Computed properties of CdHgZnS3 (Cm)

The starting structure is that of ZnS (F-43m), with 1/3 of the Zn replaced by Hg and 1/3 of the Zn replaced by Cd in one ordered arrangement.

The geometry is from PBE (VASP, 450 eV cutoff) under symmetry constraints. Single-point runs followed with the hybrid HSE06@PBE (GPAW). Values from the machine-learned potential PET-OMat-S follow a separate relaxation.

Computing times, on virtual CPUs of a shared server
Method | k-points | One run
PBE (VASP) | 6×5×6 | not given
GLLB-SC (GPAW) | 6×5×6 | 3.3 min on 2 CPUs
HSE06@PBE (GPAW) | 4×3×4 | 7 min on 2 CPUs
PET-OMat-S | n/a | under 1 s on 1 CPU
One run is the wall time to compute the 6-atom cell from scratch, at fixed geometry with those k-points, plus any analysis of its bands, orbitals and charges, which differs between methods.

Spin-orbit coupling is left out of the properties listed below, though the crystal holds Hg. The formation energy's elemental references include the S8 molecule.

data_CdHgZnS3
_symmetry_space_group_name_H-M 'Cm'
_symmetry_Int_Tables_number 8
_cell_length_a 13.573
_cell_length_b 4.073
_cell_length_c 5.817
_cell_angle_alpha 90
_cell_angle_beta 115.34
_cell_angle_gamma 90
loop_
_atom_site_label
_atom_site_fract_x
_atom_site_fract_y
_atom_site_fract_z
S1 0.4985 0 0.2167
S2 0.8434 0 0.6084
S3 0.1584 0 0.9294
Zn1 0 0 0.9993
Cd1 0.3371 0 0.3371
Hg1 0.6625 0 0.6591

Property | Method and value
Band gap (eV) | PBE gives 0.64, HSE06@PBE gives 1.56
Formation energy (eV/atom) | PBE gives −0.508, PET-OMat-S gives −0.518
Volume per atom (Å³) | PBE gives 24.22, PET-OMat-S gives 24.24
Bulk modulus (GPa) | PBE gives 57, PET-OMat-S gives 56
Harmonic-mean electron mass (m_e) | PBE gives 0.085
Harmonic-mean hole mass (m_e) | PBE gives 0.22

In PBE the gap is direct; the valence edge is mainly S p.

At 0 K, PBE finds no imaginary vibration at the zone centre.